Relaxed structures: Bi

Hydrostatic pressure was applied to Bi. The atoms and the lattice relaxed at each pressure.

Bi (Pm-3m), at 1 GPa, relaxed in PBE (GPAW):
{"group": "Pm-3m", "cell": {"a": 3.252}, "sites": [["Bi", "1a", 0, 0, 0]]}

Bi (Pm-3m), at 2 GPa, relaxed in PBE (GPAW):
{"group": "Pm-3m", "cell": {"a": 3.232}, "sites": [["Bi", "1a", 0, 0, 0]]}

Bi (Pm-3m), at 3 GPa, relaxed in PBE (GPAW):
{"group": "Pm-3m", "cell": {"a": 3.214}, "sites": [["Bi", "1a", 0, 0, 0]]}
